Crystal record: Mn3CuV2O9 (P3c1)

The starting structure is that of Mn2Zn2Nb2O9 (P3c1), with Nb replaced by V, Zn replaced by Mn, and the Mn on one of its sites replaced by Cu.

VASP relaxed the atoms and the lattice in PBE+U, with PBE PAW potentials (O, V_pv, Mn_pv, Cu), a 520 eV cutoff, Gaussian smearing of 0.05 eV, U = 3.25 eV on V d, U = 3.9 eV on Mn d and 5×5×2 k-points along the computed cell's own vectors. r2SCAN was run once at that geometry, with no U, from the same starting spins. The spins are collinear and spin–orbit coupling is left out, so no moment has an orbital part. An atom's moment is the part within a sphere round it, so the atoms' moments needn't add up to the cell's. In a test, such moments on V to Ni lay typically 0.2 to 0.4 μB from measured ordered moments. In a test, a search of spin orders like the one below ended with antiparallel spins for three in four known antiferromagnets, and with parallel ones for seven in eight ferromagnets.

Computing times, on virtual CPUs of a shared server
Method | k-points | Work | Runs | Total CPU time
PBE+U (VASP) | 5×5×2 | 1 cell of 30 atoms, relaxed | 6 | 6.4 h
r2SCAN (VASP) | 5×5×2 | 1 cell of 30 atoms, fixed geometry | 1 | 4.7 h
A total includes any relaxation, mostly from another method's geometry, and further runs for band edges, spin states, other properties or references, whose cells and meshes can differ.

A machine-learned potential finds that the relaxed structure, once disturbed, distorts and gains about 8 meV per atom or more. The atoms moved far, or the cell changed much in shape, as it relaxed. So its bonds may not be those of the starting structure. In a metal, r2SCAN tends to overstate moments. The PBE+U formation energy is against the pure elements, each relaxed by the same method but with no U on V or Mn. It includes the fitted corrections of Wang et al. (2021) that the Materials Project uses: −0.687 eV for each O, −1.700 eV for each V and −1.668 eV for each Mn. In a test on known compounds, such values lay typically 0.05 eV per atom from measured enthalpies, and over 0.18 in one case of ten. It doesn't show whether the crystal is stable against other compounds.

The crystal is trigonal (P3c1). Its 30-atom cell in extended XYZ format, in Å:
30
Lattice="5.2014 0 0 -2.6007 4.5045 0 0 0 14.3155" pbc="T T T"
O -0.766 1.58 8.606
O 0.703 1.708 10.854
O 3.569 2.826 5.959
O 3.264 0.001 5.959
O -0.849 4.378 8.606
O -0.703 1.708 3.696
O 1.938 0.001 13.117
O 1.616 3.051 8.606
O 0.849 4.378 1.448
O 0.969 1.678 5.959
O 4.232 1.678 13.117
O -1.616 3.051 1.448
O -1.473 3.042 10.854
O 0.77 4.259 10.854
O 1.473 3.042 3.696
O 0.766 1.58 1.448
O -0.77 4.259 3.696
O 1.633 2.826 13.117
V 0 3.003 9.344
V 0 3.003 2.186
V 0 3.003 12.297
V 0 3.003 5.14
Mn 2.601 1.502 0.376
Mn 2.601 1.502 7.534
Mn 0 0 9.844
Mn 2.601 1.502 4.473
Mn 2.601 1.502 11.631
Mn 0 0 2.686
Cu 0 0 13.315
Cu 0 0 6.157

Spin moments in μB, in the same order of atoms:
PBE+U: −0.04 −0.07 −0.07 −0.07 −0.04 −0.07 −0.07 −0.04 −0.04 −0.07 −0.07 −0.04 −0.07 −0.07 −0.07 −0.04 −0.07 −0.07 0.38 0.38 0.61 0.61 4.55 4.55 4.38 4.37 4.37 4.38 −0.23 −0.23
r2SCAN: −0.01 −0.02 −0.04 −0.04 −0.01 −0.02 −0.04 −0.01 −0.01 −0.04 −0.04 −0.01 −0.02 −0.02 −0.02 −0.01 −0.02 −0.04 0.44 0.44 0.66 0.66 4.41 4.41 4.18 4.16 4.16 4.18 −0.19 −0.19

Property | Method and value
Net spin moment of the 30-atom cell | PBE+U gives 28.00 μB, r2SCAN gives 28.00 μB
Formation energy | PBE+U gives −2.035 eV/atom
Volume | PBE+U gives 11.18 Å³ per atom

In PBE+U the state given has parallel spins, and no gap or one of under 0.1 eV. Its spins started with sizes of 3 μB on V, 5 μB on Mn and 1 μB on Cu. The crystal was first relaxed from a start with parallel spins, and two other patterns of signs were then tried at that geometry. The first state is the one given. The nearest other had antiparallel spins that don't cancel, with a net moment of 10.33 μB for this cell, and lay 54 meV per atom of Mn or V above it. An order that wasn't tried may lie lower. The relaxation kept the symmetry of the atoms and their starting spins. Any distortions of under 0.02 Å were then averaged out.